Relaxed structures: ZrTiO4

In ZrTiO4, a fraction x of the Ti atoms was replaced by Sn. Every composition used one cell of 12 atoms with 2 of these sites, and the atoms and the lattice relaxed.

ZrTiO4 (I-4m2), relaxed in HSE06 (VASP):
{"group": "I-4m2", "cell": {"a": 3.882, "c": 10.168}, "sites": [["O", "4e", 0, 0, 0.3072], ["O", "4f", 0, 0.5, 0.5367], ["Ti", "2b", 0, 0, 0.5], ["Zr", "2d", 0, 0.5, 0.75]]}

Zr2TiSnO8 (C222), relaxed in PBEsol (VASP):
{"group": "C222", "cell": {"a": 5.547, "b": 10.474, "c": 5.553}, "sites": [["O", "4g", 0, 0.308, 0], ["O", "4h", 0, 0.1973, 0.5], ["O", "8l", 0.243, 0.4568, 0.7583], ["Sn", "2d", 0, 0, 0.5], ["Ti", "2b", 0, 0.5, 0], ["Zr", "4k", 0.25, 0.25, 0.7559]]}

Zr2TiSnO8 (C222), relaxed in r2SCAN (VASP):
{"group": "C222", "cell": {"a": 5.565, "b": 10.465, "c": 5.57}, "sites": [["O", "4g", 0, 0.3077, 0], ["O", "4h", 0, 0.1971, 0.5], ["O", "8l", 0.2437, 0.4578, 0.7575], ["Sn", "2d", 0, 0, 0.5], ["Ti", "2b", 0, 0.5, 0], ["Zr", "4k", 0.25, 0.25, 0.7554]]}

ZrSnO4 (I-4m2), relaxed in HSE06 (VASP):
{"group": "I-4m2", "cell": {"a": 3.961, "c": 10.707}, "sites": [["O", "4e", 0, 0, 0.3041], ["O", "4f", 0, 0.5, 0.5478], ["Sn", "2b", 0, 0, 0.5], ["Zr", "2d", 0, 0.5, 0.75]]}

ZrSnO4 (I-4m2), relaxed in PBEsol (VASP):
{"group": "I-4m2", "cell": {"a": 3.962, "c": 10.786}, "sites": [["O", "4e", 0, 0, 0.3041], ["O", "4f", 0, 0.5, 0.5494], ["Sn", "2b", 0, 0, 0.5], ["Zr", "2d", 0, 0.5, 0.75]]}
